Relaxed structures: La5Y3Sb8

One point defect at a time was put into La5Y3Sb8: La-on-Y antisite; Y-on-La antisite (site 1 of 3); La vacancy (site 3 of 3). The perfect cell has 32 atoms. Its lattice was held, and the atoms relaxed.

A neutral La-on-Y antisite in La5Y3Sb8 (R-3m), 32-atom cell, relaxed in r2SCAN:
{"group": "C2/m", "cell": {"a": 15.764, "b": 9.101, "c": 15.749, "beta": 109.49}, "sites": [["La", "2a", 0, 0, 0], ["La", "2c", 0, 0, 0.5], ["La", "2d", 0, 0.5, 0.5], ["La", "4i", 0.2487, 0, 0.2456], ["La", "4i", 0.2494, 0.5, 0.2492], ["La", "8j", 0.0001, 0.2507, 0.7509], ["Sb", "4i", 0.1269, 0.5, 0.8826], ["Sb", "4i", 0.1294, 0.5, 0.3793], ["Sb", "4i", 0.1295, 0, 0.8796], ["Sb", "4i", 0.1296, 0, 0.3783], ["Sb", "8j", 0.1244, 0.2554, 0.1195], ["Sb", "8j", 0.1279, 0.251, 0.6238], ["Y", "2b", 0, 0.5, 0], ["Y", "4e", 0.25, 0.25, 0], ["Y", "4f", 0.25, 0.25, 0.5]]}

A neutral La-on-Y antisite in La5Y3Sb8 (R-3m), 32-atom cell, relaxed in PBEsol:
{"group": "C2/m", "cell": {"a": 15.521, "b": 8.961, "c": 15.469, "beta": 109.54}, "sites": [["La", "2a", 0, 0, 0], ["La", "2c", 0, 0, 0.5], ["La", "2d", 0, 0.5, 0.5], ["La", "4i", 0.2485, 0, 0.2452], ["La", "4i", 0.2494, 0.5, 0.2492], ["La", "8j", 0.0001, 0.2506, 0.7509], ["Sb", "4i", 0.1269, 0.5, 0.8827], ["Sb", "4i", 0.1294, 0.5, 0.3793], ["Sb", "4i", 0.1295, 0, 0.8797], ["Sb", "4i", 0.1297, 0, 0.3783], ["Sb", "8j", 0.1243, 0.2555, 0.1194], ["Sb", "8j", 0.1279, 0.2511, 0.6238], ["Y", "2b", 0, 0.5, 0], ["Y", "4e", 0.25, 0.25, 0], ["Y", "4f", 0.25, 0.25, 0.5]]}

A neutral Y-on-La antisite (site 1 of 3) in La5Y3Sb8 (R-3m), 32-atom cell, relaxed in r2SCAN:
{"group": "R-3m", "cell": {"a": 9.101, "c": 44.539}, "sites": [["La", "3b", 0, 0, 0.5], ["La", "6c", 0, 0, 0.2515], ["La", "18h", 0.0008, 0.5004, 0.7497], ["Sb", "6c", 0, 0, 0.1271], ["Sb", "6c", 0, 0, 0.3728], ["Sb", "18h", 0.0012, 0.5006, 0.6276], ["Sb", "18h", 0.0071, 0.5036, 0.8739], ["Y", "3a", 0, 0, 0], ["Y", "9d", 0, 0.5, 0.5], ["Y", "9e", 0, 0.5, 0]]}

A neutral Y-on-La antisite (site 1 of 3) in La5Y3Sb8 (R-3m), 32-atom cell, relaxed in PBEsol:
{"group": "R-3m", "cell": {"a": 8.961, "c": 43.734}, "sites": [["La", "3b", 0, 0, 0.5], ["La", "6c", 0, 0, 0.2516], ["La", "18h", 0.0008, 0.5004, 0.7497], ["Sb", "6c", 0, 0, 0.1271], ["Sb", "6c", 0, 0, 0.3727], ["Sb", "18h", 0.0013, 0.5007, 0.6276], ["Sb", "18h", 0.0073, 0.5037, 0.8739], ["Y", "3a", 0, 0, 0], ["Y", "9d", 0, 0.5, 0.5], ["Y", "9e", 0, 0.5, 0]]}

A neutral La vacancy (site 3 of 3) in La5Y3Sb8 (R-3m), 32-atom cell, relaxed in r2SCAN:
{"group": "C2/m", "cell": {"a": 15.764, "b": 9.101, "c": 15.749, "beta": 109.49}, "sites": [["La", "2b", 0, 0.5, 0], ["La", "2c", 0, 0, 0.5], ["La", "2d", 0, 0.5, 0.5], ["La", "4e", 0.25, 0.25, 0], ["La", "4f", 0.25, 0.25, 0.5], ["La", "4i", 0.2461, 0, 0.2461], ["Sb", "4i", 0.1202, 0.5, 0.8699], ["Sb", "4i", 0.1206, 0, 0.3708], ["Sb", "4i", 0.1226, 0.5, 0.369], ["Sb", "4i", 0.1227, 0, 0.867], ["Sb", "8j", 0.1247, 0.2471, 0.6291], ["Sb", "8j", 0.1261, 0.2593, 0.1314], ["Y", "4i", 0.2491, 0, 0.7495], ["Y", "8j", 0.0002, 0.2474, 0.7528]]}

A neutral La vacancy (site 3 of 3) in La5Y3Sb8 (R-3m), 32-atom cell, relaxed in PBEsol:
{"group": "C2/m", "cell": {"a": 15.521, "b": 8.961, "c": 15.469, "beta": 109.54}, "sites": [["La", "2b", 0, 0.5, 0], ["La", "2c", 0, 0, 0.5], ["La", "2d", 0, 0.5, 0.5], ["La", "4e", 0.25, 0.25, 0], ["La", "4f", 0.25, 0.25, 0.5], ["La", "4i", 0.2467, 0, 0.2467], ["Sb", "4i", 0.1202, 0.5, 0.87], ["Sb", "4i", 0.1206, 0, 0.3707], ["Sb", "4i", 0.1213, 0, 0.8686], ["Sb", "4i", 0.1228, 0.5, 0.3684], ["Sb", "8j", 0.1247, 0.2563, 0.13], ["Sb", "8j", 0.125, 0.2465, 0.6295], ["Y", "4i", 0.2494, 0, 0.7509], ["Y", "8j", 0.0002, 0.2478, 0.7522]]}
